Magnetic moments of Rb2KMn2O4 (Cmcm)

The starting structure is that of K3Ni2O4 (Cmcm), with Ni replaced by Mn, and the K on one of its sites replaced by Rb.

Method
VASP relaxed the atoms and the lattice in PBE+U, with PBE PAW potentials (O, K_sv, Mn_pv, Rb_sv), a 520 eV cutoff, Gaussian smearing of 0.05 eV, U = 3.9 eV on Mn d and 4×4×2 k-points along the computed cell's own vectors. r2SCAN was run once at that geometry, with no U, from the same starting spins. The spins are collinear and spin–orbit coupling is left out, so no moment has an orbital part. An atom's moment is the part within a sphere round it, so the atoms' moments needn't add up to the cell's. In a test, such moments on V to Ni lay typically 0.2 to 0.4 μB from measured ordered moments. In a test, a search of spin orders like the one below ended with antiparallel spins for three in four known antiferromagnets, and with parallel ones for seven in eight ferromagnets.

Computing times, on virtual CPUs of a shared Intel Xeon server
Method | k-points | Work | Runs | Total CPU time
PBE+U (VASP) | 4×4×2 | 1 cell of 18 atoms, relaxed | 7 | 4.6 h
r2SCAN (VASP) | 4×4×2 | 1 cell of 18 atoms, fixed geometry | 1 | 47 min
A total includes any relaxation, mostly from another method's geometry, and further runs for band edges, spin states, other properties or references, whose cells and meshes can differ.

In a metal, r2SCAN tends to overstate moments. The PBE+U formation energy is against the pure elements, each relaxed by the same method but with no U on Mn. It includes the fitted corrections of Wang et al. (2021) that the Materials Project uses: −0.687 eV for each O and −1.668 eV for each Mn. In a test on known compounds, such values lay typically 0.05 eV per atom from measured enthalpies, and over 0.18 in one case of ten. It doesn't show whether the crystal is stable against other compounds.

Results
Net spin moment of the 18-atom cell: PBE+U gives 14.00 μB, r2SCAN gives 14.00 μB
Formation energy: PBE+U gives −1.726 eV/atom
Volume: PBE+U gives 20.13 Å³ per atom

In PBE+U the state given has parallel spins, and no gap or one of under 0.1 eV. Its spins started with sizes of 5 μB on Mn. The crystal was first relaxed from a start with parallel spins, and two other patterns of signs were then tried at that geometry. The first state is the one given. The nearest other had antiparallel spins that don't cancel, with a net moment of 7.94 μB for this cell, and lay 29 meV per atom of Mn above it. An order that wasn't tried may lie lower. The relaxation kept the symmetry of the atoms and their starting spins. Any distortions of under 0.02 Å were then averaged out.

Structure
The crystal is orthorhombic, Cmcm (No. 63), with a = 6.371 Å, b = 10.341 Å, c = 10.999 Å. These and the sites are of the conventional cell, and the computed one has 18 atoms.

Element | Site | Position | Spin moment in PBE+U (μB) | Spin moment in r2SCAN (μB)
O | 16h | 0.2983, 0.0599, 0.1178 | −0.03 | 0.02
K | 4c | 0, 0.1686, 1/4 | −0.01 | −0.01
Mn | 4c | 0, 0.5525, 1/4 | 3.50 | 3.33
Mn | 4b | 0, 1/2, 0 | 3.67 | 3.47
Rb | 8f | 0, 0.1489, 0.5731 | −0.01 | 0.00